Relaxed structures: ZrNb3C4

In ZrNb3C4, one Zr atom in 4 was replaced by Ti, Hf or W. All runs used one cell of 32 atoms, in which the atoms and the lattice relaxed.

Ti substituting for Zr in ZrNb3C4 (R-3m), 1 in 4, relaxed in PBEsol:
{"group": "R-3m", "cell": {"a": 6.333, "c": 31.085}, "sites": [["C", "6c", 0, 0, 0.1256], ["C", "6c", 0, 0, 0.3776], ["C", "18h", 0.0009, 0.5005, 0.8745], ["C", "18h", 0.0083, 0.5041, 0.6235], ["Nb", "3b", 0, 0, 0.5], ["Nb", "6c", 0, 0, 0.2487], ["Nb", "9d", 0, 0.5, 0.5], ["Nb", "18h", 0.0017, 0.5008, 0.7512], ["Ti", "3a", 0, 0, 0], ["Zr", "9e", 0, 0.5, 0]]}

Hf substituting for Zr in ZrNb3C4 (R-3m), 1 in 4, relaxed in PBEsol:
{"group": "R-3m", "cell": {"a": 6.357, "c": 31.188}, "sites": [["C", "6c", 0, 0, 0.1258], ["C", "6c", 0, 0, 0.3778], ["C", "18h", 0.0003, 0.5001, 0.8742], ["C", "18h", 0.002, 0.501, 0.6225], ["Hf", "3a", 0, 0, 0], ["Nb", "3b", 0, 0, 0.5], ["Nb", "6c", 0, 0, 0.2484], ["Nb", "9d", 0, 0.5, 0.5], ["Nb", "18h", 0.0001, 0.5001, 0.7517], ["Zr", "9e", 0, 0.5, 0]]}

W substituting for Zr in ZrNb3C4 (R-3m), 1 in 4, relaxed in PBEsol:
{"group": "R-3m", "cell": {"a": 6.334, "c": 31.029}, "sites": [["C", "6c", 0, 0, 0.1257], ["C", "6c", 0, 0, 0.3775], ["C", "18h", 0.0014, 0.5007, 0.8746], ["C", "18h", 0.0097, 0.5048, 0.6238], ["Nb", "3b", 0, 0, 0.5], ["Nb", "6c", 0, 0, 0.2494], ["Nb", "9d", 0, 0.5, 0.5], ["Nb", "18h", 0.001, 0.5005, 0.7512], ["W", "3a", 0, 0, 0], ["Zr", "9e", 0, 0.5, 0]]}
